Computed properties of HfZr2SiO8 (Pmmm)

HfZr2SiO8 was modelled from HfSn2SiO8 (Pmmm; itself made from SnO2 by substitution) by replacing Sn by Zr.

Method
r2SCAN: meta-GGA DFT (VASP), gave the structure
HSE06@PBE: hybrid DFT (GPAW), at the r2SCAN geometry
PBEsol: plane-wave DFT (VASP), relaxed for itself

Computing times, on virtual CPUs of a shared server
Method | k-points | One run
r2SCAN (VASP) | 8×4×4 | not given
r2SCAN (GPAW) | 8×4×4 | 6.8 min on 8 CPUs
PBEsol (VASP) | 8×4×4 | not given
mBJ (VASP) | 8×4×4 | not given
HSE06@PBE (GPAW) | 5×2×2 | 3.5 min on 4 CPUs
One run is the wall time to compute the 12-atom cell from scratch, at fixed geometry with those k-points, plus any analysis of its bands, orbitals and charges, which differs between methods.

A machine-learned potential finds that this structure, once disturbed, distorts and gains at least 61 meV per atom.

Structure
The crystal is orthorhombic, Pmmm (No. 47), with a = 3.120 Å, b = 6.605 Å, c = 6.746 Å. Its sites are O 2t (1/2, 1/2, 0.324), 2m (0, 0.303, 0), 2s (1/2, 0, 0.196), 2n (0, 0.222, 1/2); Si 1g (0, 1/2, 1/2); Zr 1f (1/2, 1/2, 0), 1d (1/2, 0, 1/2); Hf 1a (0, 0, 0). Hf has 6 O at 2.00 to 2.05 Å; Zr has 6 O at 2.03 to 2.19 Å; Si has 6 O at 1.84 to 1.96 Å.

Properties
Property | Method and value
Band gap (eV) | r2SCAN gives 2.18, HSE06@PBE gives 3.56, PBEsol gives 1.65
Formation energy (eV/atom) | r2SCAN gives −3.380, PBEsol gives −3.187
Volume per atom (Å³) | r2SCAN gives 11.58, PBEsol gives 11.53
Harmonic-mean electron mass (m_e) | r2SCAN gives 0.607, PBEsol gives 0.552
Harmonic-mean hole mass (m_e) | r2SCAN gives 2.55, PBEsol gives 2.44

In r2SCAN the gap is direct; the valence edge is mainly O p; the conduction edge is mainly Zr d.

Stability
At 0 K, the machine-learned potential SevenNet-l3i5 finds it unstable, with imaginary vibration at the zone centre (down to 158i cm⁻¹).